Orthorhombic SmCoGa4 from first principles

The starting structure is Materials Project mp-22131.

Method
VASP relaxed the atoms and the lattice in PBE, with PBE PAW potentials (Co, Ga_d, Sm_3), a 520 eV cutoff, Gaussian smearing of 0.1 eV and 7×4×7 k-points along the computed cell's own vectors. The spins are collinear and spin–orbit coupling is left out, so no moment has an orbital part. An atom's moment is the part within a sphere round it, so the atoms' moments needn't add up to the cell's.

Computing times, on virtual CPUs of a shared Intel Xeon server
Method | k-points | Work | Runs | Total CPU time
PBE (VASP) | 7×4×7 | 1 cell of 12 atoms, relaxed | 5 | 7.6 h
A total includes any relaxation, mostly from another method's geometry, and further runs for band edges, spin states, other properties or references, whose cells and meshes can differ.

The 4f electrons of Sm are frozen in the core, as in Sm³⁺, so no computed moment includes theirs. By Hund's rules the free ion has 0.71 μB, from spin and orbit together, and a crystal's field can lower that. The PBE formation energy is against the pure elements, each relaxed by the same method, and has no fitted corrections. In a test on known compounds, such values lay typically 0.05 eV per atom from measured enthalpies, and over 0.18 in one case of ten. It doesn't show whether the crystal is stable against other compounds.

Structure
The crystal is orthorhombic (Cmcm). Its 12-atom cell in POSCAR format:
SmCoGa4
1.0
4.1514 0 0
0 0 6.4774
2.0757 -7.8755 0
Co Ga Sm
2 8 2
Direct
0.2228 0.25 0.5545
0.7772 0.75 0.4455
0.3103 0.9487 0.3794
0.6897 0.0513 0.6206
0.6897 0.4487 0.6206
0.3103 0.5513 0.3794
0.0748 0.25 0.8503
0.9252 0.75 0.1497
0.5 0.5 0
0.5 0 0
0.1169 0.75 0.7662
0.8831 0.25 0.2338

Spin moments in μB, without the 4f electrons of Sm, in the same order of atoms:
PBE: 0.00 0.00 0.00 0.00 0.00 0.00 0.00 0.00 0.00 0.00 0.00 0.00

Results
Net spin moment of the 12-atom cell, without the 4f electrons of Sm: PBE gives 0.00 μB
Formation energy: PBE gives −0.504 eV/atom
Volume: PBE gives 17.65 Å³ per atom

In PBE the state given has no atom with a moment of 0.1 μB or more, and no gap or one of under 0.1 eV. Its spins started with sizes of 2.5 μB on Co. The crystal was first relaxed from a start with parallel spins, and two other patterns of signs were then tried at that geometry. Both ended with much the same moments as the first. An order that wasn't tried may lie lower. The relaxation kept the symmetry of the atoms and their starting spins. Any distortions of under 0.02 Å were then averaged out.

Experiment
The measured lattice constant a is 4.1246 Å (Jia et al., 2007; one of 2 reports), while PBE gives 4.151 Å. The measured lattice constant c is 6.4556 Å (Jia et al., 2007; one of 2 reports), while PBE gives 6.477 Å. The measured lattice constant b is 15.608 Å (Jia et al., 2007; one of 2 reports), while PBE gives 15.751 Å.